Relaxed structures: TaMo2PtSe8

In TaMo2PtSe8, every Ta atom was replaced by V, Nb or Re. Each began in the structure of TaMo2PtSe8, and the atoms and the lattice relaxed within its symmetry.

TaMo2PtSe8 (P2/m), unstable to distortion according to a learned potential, relaxed in rev-vdW-DF2 (VASP):
{"group": "P2/m", "cell": {"a": 5.918, "b": 3.469, "c": 12.408, "beta": 90.75}, "sites": [["Mo", "1a", 0, 0, 0], ["Mo", "1e", 0.5, 0.5, 0], ["Pt", "1h", 0.5, 0.5, 0.5], ["Se", "2m", 0.331, 0, 0.8688], ["Se", "2m", 0.3344, 0, 0.3694], ["Se", "2n", 0.1686, 0.5, 0.1327], ["Se", "2n", 0.1705, 0.5, 0.633], ["Ta", "1c", 0, 0, 0.5]]}

VMo2PtSe8 (P2/m), spin-polarized, unstable to distortion according to a learned potential, relaxed in rev-vdW-DF2 (VASP):
{"group": "P2/m", "cell": {"a": 5.97, "b": 3.437, "c": 12.119, "beta": 90.29}, "sites": [["Mo", "1a", 0, 0, 0], ["Mo", "1e", 0.5, 0.5, 0], ["Pt", "1h", 0.5, 0.5, 0.5], ["Se", "2m", 0.3297, 0, 0.3734], ["Se", "2m", 0.3313, 0, 0.8655], ["Se", "2n", 0.1638, 0.5, 0.626], ["Se", "2n", 0.1682, 0.5, 0.1354], ["V", "1c", 0, 0, 0.5]]}

NbMo2PtSe8 (P2/m), unstable to distortion according to a learned potential, relaxed in rev-vdW-DF2 (VASP):
{"group": "P2/m", "cell": {"a": 5.886, "b": 3.461, "c": 12.423, "beta": 90.92}, "sites": [["Mo", "1a", 0, 0, 0], ["Mo", "1e", 0.5, 0.5, 0], ["Nb", "1c", 0, 0, 0.5], ["Pt", "1h", 0.5, 0.5, 0.5], ["Se", "2m", 0.3303, 0, 0.8685], ["Se", "2m", 0.3354, 0, 0.3686], ["Se", "2n", 0.1691, 0.5, 0.1332], ["Se", "2n", 0.1721, 0.5, 0.6342]]}

ReMo2PtSe8 (P2/m), unstable to distortion according to a learned potential, relaxed in rev-vdW-DF2 (VASP):
{"group": "P2/m", "cell": {"a": 6.213, "b": 3.421, "c": 11.713, "beta": 91.31}, "sites": [["Mo", "1a", 0, 0, 0], ["Mo", "1e", 0.5, 0.5, 0], ["Pt", "1h", 0.5, 0.5, 0.5], ["Re", "1c", 0, 0, 0.5], ["Se", "2m", 0.3284, 0, 0.6263], ["Se", "2m", 0.3341, 0, 0.1361], ["Se", "2n", 0.1651, 0.5, 0.8622], ["Se", "2n", 0.1683, 0.5, 0.372]]}
